CaNiSi2 (R-3m)

This crystal was modelled from SrNiSi2 (R-3m) by replacing Sr by Ca.

Structure relaxed by r2SCAN in our DFT code. Relaxed separately: the hybrid HSE06 (our DFT code).

Computing times, on virtual CPUs of a shared Intel Xeon server
Method | k-points | One run
r2SCAN (our DFT code) | 11×11×11 | 55 s on 1 CPU
r2SCAN+rVV10 (our DFT code) | 11×11×11 | 35 s on 1 CPU
MS1 (VASP) | 11×11×11 | not given
HSE06 (our DFT code) | 9×9×9 | 48 s on 4 CPUs
HISS (our DFT code) | 9×9×9 | 54 s on 4 CPUs
One run is the wall time to compute the 4-atom cell from scratch, at fixed geometry with those k-points, plus any analysis of its bands, orbitals and charges, which differs between methods.

The properties listed below are for a state with no moment on Ni. The plasma energy is the unscreened one, from the bands' slopes on the Fermi surface, which was sampled on a fine grid of its own, and not on the k-mesh. It is not the plasmon's energy, which is shifted by transitions between bands. Among metals that have been measured, Drude fits to optical data mostly come within 10% of such values for simple and noble metals. They are up to about 40% lower for transition metals and their compounds, and lower still for strongly correlated ones. The mean over directions is a root mean square. The resistivity is only the part that phonons cause in a perfect, ordered crystal, by the Boltzmann equation with harmonic phonons and no thermal expansion. In tests, half of 74 compounds measured 1.1 to 2 times r2SCAN's value, or 1.2 to 2.1 times PBEsol's, in part from their defects. A quarter measured more, carbides often several times as much, and a few about a third less than was computed. The mean over directions is the inverse of the mean conductivity, and is near a polycrystal's value. HSE06 tends to make a metal's bands too wide and its moments too large, so a GGA is often nearer to measurement.

data_CaNiSi2
_symmetry_space_group_name_H-M 'R-3m'
_symmetry_Int_Tables_number 166
_cell_length_a 3.858
_cell_length_b 3.858
_cell_length_c 16.179
_cell_angle_alpha 90
_cell_angle_beta 90
_cell_angle_gamma 120
loop_
_atom_site_label
_atom_site_fract_x
_atom_site_fract_y
_atom_site_fract_z
Si1 0 0 0.2072
Ni1 0 0 0.5
Ca1 0 0 0

At 0 K, r2SCAN finds no imaginary vibration in a supercell of 256 atoms.

Formation energy (eV/atom): r2SCAN gives −0.601, HSE06 gives −0.580
Volume per atom (Å³): r2SCAN gives 17.38, HSE06 gives 17.46
Resistivity from phonons at 300 K (mean over directions), in μΩ cm: r2SCAN gives 13.9
Drude plasma energy (mean over directions), in eV: r2SCAN gives 4.86

It has no band gap in r2SCAN, and the states at the Fermi level are mainly Si p and Ni d. It has none in HSE06 or HISS either.